Relaxed structures: V

In pure V, every V atom was replaced by Ti, Nb or Ta. Each began in the structure of V, and the atoms and the lattice relaxed within its symmetry.

Ti (Im-3m), unstable to distortion according to a learned potential, relaxed in vdW-DF3-opt1 (Quantum ESPRESSO):
{"group": "Im-3m", "cell": {"a": 3.208}, "sites": [["Ti", "2a", 0, 0, 0]]}

Nb (R-3m), relaxed in PBEsol (our DFT code):
{"group": "R-3m", "cell": {"a": 4.676, "c": 2.776}, "sites": [["Nb", "3a", 0, 0, 0]]}

Nb (R-3m), relaxed in vdW-DF3-opt1 (Quantum ESPRESSO):
{"group": "R-3m", "cell": {"a": 4.706, "c": 2.756}, "sites": [["Nb", "3a", 0, 0, 0]]}

Nb (R-3m), relaxed in r2SCAN (our DFT code):
{"group": "R-3m", "cell": {"a": 4.749, "c": 2.768}, "sites": [["Nb", "3a", 0, 0, 0]]}

Nb (R-3m), relaxed in HSE06 (our DFT code):
{"group": "R-3m", "cell": {"a": 4.799, "c": 2.687}, "sites": [["Nb", "3a", 0, 0, 0]]}

Ta (Im-3m), relaxed in vdW-DF3-opt1 (Quantum ESPRESSO):
{"group": "Im-3m", "cell": {"a": 3.282}, "sites": [["Ta", "2a", 0, 0, 0]]}
